Relaxed structures: ZnS

A uniaxial stress strained ZnS along [0001]. Positive strain is tensile. The atoms and the rest of the lattice relaxed, so that the only stress is the imposed one.

ZnS (P63mc), -0.5% uniaxial strain along [0001], relaxed in PBE (VASP):
{"group": "P6_3mc", "cell": {"a": 3.851, "c": 6.276}, "sites": [["S", "2b", "1/3", "2/3", 0.3753], ["Zn", "2b", "1/3", "2/3", 0.9997]]}

ZnS (P63mc), -0.5% uniaxial strain along [0001], relaxed in MS2 (GPAW):
{"group": "P6_3mc", "cell": {"a": 3.812, "c": 6.214}, "sites": [["S", "2b", "1/3", "2/3", 0.3752], ["Zn", "2b", "1/3", "2/3", 0.9998]]}

ZnS (P63mc), +0.5% uniaxial strain along [0001], relaxed in PBE (VASP):
{"group": "P6_3mc", "cell": {"a": 3.842, "c": 6.339}, "sites": [["S", "2b", "1/3", "2/3", 0.3742], ["Zn", "2b", "1/3", "2/3", 0.0008]]}

ZnS (P63mc), +0.5% uniaxial strain along [0001], relaxed in MS2 (GPAW):
{"group": "P6_3mc", "cell": {"a": 3.802, "c": 6.277}, "sites": [["S", "2b", "1/3", "2/3", 0.374], ["Zn", "2b", "1/3", "2/3", 0.001]]}

ZnS (P63mc), +1% uniaxial strain along [0001], relaxed in PBE (VASP):
{"group": "P6_3mc", "cell": {"a": 3.838, "c": 6.37}, "sites": [["S", "2b", "1/3", "2/3", 0.3738], ["Zn", "2b", "1/3", "2/3", 0.0012]]}

ZnS (P63mc), +1% uniaxial strain along [0001], relaxed in MS2 (GPAW):
{"group": "P6_3mc", "cell": {"a": 3.797, "c": 6.308}, "sites": [["S", "2b", "1/3", "2/3", 0.3735], ["Zn", "2b", "1/3", "2/3", 0.0015]]}

ZnS (P63mc), +1% uniaxial strain along [0001], other dimensions held, relaxed in PBE (VASP):
{"group": "P6_3mc", "cell": {"a": 3.846, "c": 6.37}, "sites": [["S", "2b", "1/3", "2/3", 0.374], ["Zn", "2b", "1/3", "2/3", 0.001]]}

ZnS (P63mc), +1% uniaxial strain along [0001], other dimensions held, relaxed in MS2 (GPAW):
{"group": "P6_3mc", "cell": {"a": 3.807, "c": 6.308}, "sites": [["S", "2b", "1/3", "2/3", 0.3737], ["Zn", "2b", "1/3", "2/3", 0.0013]]}
